Computed properties of TeMoO6 (I4/m)

TeMoO6 was modelled from WMoO6 (P4/n; itself made from WO3 by substitution) by replacing W by Te.

The geometry is from PBEsol (VASP, 520 eV cutoff) under symmetry constraints. Single-point runs followed with the hybrid PBE0@PBE (GPAW) and TPSS (VASP). Values from the machine-learned potential PET-MAD-S 1.6 follow a separate relaxation.

Computing times, on virtual CPUs of a shared server
Method | k-points | One run
PBEsol (VASP) | 6×6×4 | not given
TPSS (VASP) | 6×6×4 | not given
PBE0@PBE (GPAW) | 4×4×2 | 7.7 min on 8 CPUs
PET-MAD-S 1.6 | n/a | under 1 s on 1 CPU
One run is the wall time to compute the 16-atom cell from scratch, at fixed geometry with those k-points, plus any analysis of its bands, orbitals and charges, which differs between methods.

A machine-learned potential finds that this structure, once disturbed, distorts and gains at least 19 meV per atom. Spin-orbit coupling is left out of the properties listed below, though the crystal holds Te.

data_TeMoO6
_symmetry_space_group_name_H-M 'I4/m'
_symmetry_Int_Tables_number 87
_cell_length_a 5.254
_cell_length_b 5.254
_cell_length_c 7.576
_cell_angle_alpha 90
_cell_angle_beta 90
_cell_angle_gamma 90
loop_
_atom_site_label
_atom_site_fract_x
_atom_site_fract_y
_atom_site_fract_z
O1 0.1983 0.3041 0
O2 0 0 0.2515
Mo1 0 0 0.5
Te1 0 0 0

Te has 6 O at 1.91 Å; Mo has 6 O at 1.88 to 1.89 Å.

At 0 K, PET-MAD-S 1.6 finds it unstable, with imaginary vibration at the zone centre (down to 84i cm⁻¹).

Band gap (eV): PBEsol gives 0.77, PBE0@PBE gives 3.20, TPSS gives 0.93
Formation energy (eV/atom): PBEsol gives −1.417
Volume per atom (Å³): PBEsol gives 13.07, PET-MAD-S 1.6 gives 13.03
Harmonic-mean electron mass (m_e): PBEsol gives 0.334, TPSS gives 0.341

In PBEsol the valence edge is mainly O p; the conduction edge is mainly Mo d and Te s.